Computed properties of Ca4Ag2Ga (R-3m)

The starting structure is a calculated one from the Alexandria database (agm005992237).

Method
The geometry is from r2SCAN (our DFT code, 500 eV cutoff) under symmetry constraints. Values from PBEsol (our DFT code), the machine-learned potential MACE-MPA-0 and r2SCAN+D3(BJ) (our DFT code) follow a separate relaxation.

Computing times, on virtual CPUs of a shared Intel Xeon server
Method | k-points | One run
r2SCAN (our DFT code) | 9×9×9 | 2 min on 2 CPUs
r2SCAN (VASP) | 9×9×9 | not given
PBEsol (our DFT code) | 9×9×9 | 77 s on 1 CPU
r2SCAN-L (VASP) | 9×9×9 | not given
r2SCAN+D3(BJ) (our DFT code) | 9×9×9 | 2.1 min on 1 CPU
HSE06 (our DFT code) | 9×9×9 | 1.9 min on 16 CPUs
MACE-MPA-0 | n/a | under 1 s on 1 CPU
One run is the wall time to compute the 7-atom cell from scratch, at fixed geometry with those k-points, plus any analysis of its bands, orbitals and charges, which differs between methods.

The density of states is a broadened average over interpolated bands, and can be 20% or more from the value at the Fermi level itself.

Properties
Property | Method and value
Formation energy (eV/atom) | r2SCAN gives −0.294, PBEsol gives −0.282, MACE-MPA-0 gives −0.302, r2SCAN+D3(BJ) gives −0.289
Volume per atom (Å³) | r2SCAN gives 28.00, PBEsol gives 27.06, MACE-MPA-0 gives 28.79, r2SCAN+D3(BJ) gives 27.22
Bulk modulus (GPa) | PBEsol gives 34, MACE-MPA-0 gives 28
Density of states at E_F (states/eV per atom) | r2SCAN gives 0.52, PBEsol gives 0.57, r2SCAN+D3(BJ) gives 0.52
Shear modulus (GPa) | PBEsol gives 19, MACE-MPA-0 gives 16
Debye temperature from elasticity (K) | PBEsol gives 242, MACE-MPA-0 gives 225

It has no band gap in r2SCAN. It has none in HSE06 either.

Stability
At 0 K, PBEsol finds no imaginary vibration at the zone centre.

Structure
data_Ca4Ag2Ga
_symmetry_space_group_name_H-M 'R-3m'
_symmetry_Int_Tables_number 166
_cell_length_a 5.19
_cell_length_b 5.19
_cell_length_c 25.212
_cell_angle_alpha 90
_cell_angle_beta 90
_cell_angle_gamma 120
loop_
_atom_site_label
_atom_site_fract_x
_atom_site_fract_y
_atom_site_fract_z
Ca1 0 0 0.1243
Ca2 0 0 0.3748
Ga1 0 0 0
Ag1 0 0 0.2515